Relaxed structures: NbO

The outermost plane of Nb on both faces of a (110) film of NbO was replaced by Ru, Sb or W. The film has 16 atoms in its cell. They relaxed, at the in-plane lattice that an earlier step gave it.

A (110) film of NbO, about 8 Å thick, relaxed in PBEsol:
16
Lattice="4.1911 0 0 0 5.9271 0 0 0 18.9272" pbc="T T F"
O 0 1.466 6.463
O 0 4.461 6.463
Nb 2.096 1.504 6.6
Nb 2.096 4.423 6.6
Nb 0 0 7.899
O 2.096 2.964 8.007
O 0 1.482 9.464
Nb 2.096 1.482 9.464
O 0 4.445 9.464
Nb 2.096 4.445 9.464
O 2.096 0 10.92
Nb 0 2.964 11.029
Nb 2.096 1.459 12.327
Nb 2.096 4.468 12.327
O 0 1.497 12.465
O 0 4.43 12.465

A (110) film of NbO, about 8 Å thick, with Ru for the outermost Nb, relaxed in PBEsol (doubtful: the result may have an error that comes from the set-up or the analysis):
16
Lattice="4.1911 0 0 0 5.9271 0 0 0 19.0025" pbc="T T F"
O 0 1.376 6.603
O 0 4.551 6.603
Ru 2.096 1.256 6.76
Ru 2.096 4.671 6.76
Nb 0 0 7.935
O 2.096 2.964 8.079
O 0 1.482 9.501
Nb 2.096 1.482 9.501
O 0 4.445 9.501
Nb 2.096 4.445 9.501
O 2.096 0 10.923
Nb 0 2.964 11.068
Ru 2.096 1.707 12.242
Ru 2.096 4.22 12.242
O 0 1.588 12.399
O 0 4.339 12.399

A (110) film of NbO, about 8 Å thick, with Sb for the outermost Nb, relaxed in PBEsol:
16
Lattice="4.1911 0 0 0 5.9271 0 0 0 19.0025" pbc="T T F"
Sb 2.096 1.461 6.306
Sb 2.096 4.466 6.306
O 0 1.438 6.597
O 0 4.49 6.597
Nb 0 0 7.993
O 2.096 2.964 8.107
O 0 1.482 9.501
Nb 2.096 1.482 9.501
O 0 4.445 9.501
Nb 2.096 4.445 9.501
O 2.096 0 10.896
Nb 0 2.964 11.01
O 0 1.526 12.406
O 0 4.401 12.406
Sb 2.096 1.503 12.697
Sb 2.096 4.425 12.697

A (110) film of NbO, about 8 Å thick, with W for the outermost Nb, relaxed in PBEsol (doubtful: the result may have an error that comes from the set-up or the analysis):
16
Lattice="4.1911 0 0 0 5.9271 0 0 0 19.0025" pbc="T T F"
O 0 1.411 6.522
O 0 4.516 6.522
W 2.096 1.235 6.631
W 2.096 4.692 6.631
Nb 0 0 7.992
O 2.096 2.964 8.054
O 0 1.482 9.501
Nb 2.096 1.482 9.501
O 0 4.445 9.501
Nb 2.096 4.445 9.501
O 2.096 0 10.948
Nb 0 2.964 11.01
W 2.096 1.729 12.371
W 2.096 4.198 12.371
O 0 1.553 12.481
O 0 4.375 12.481
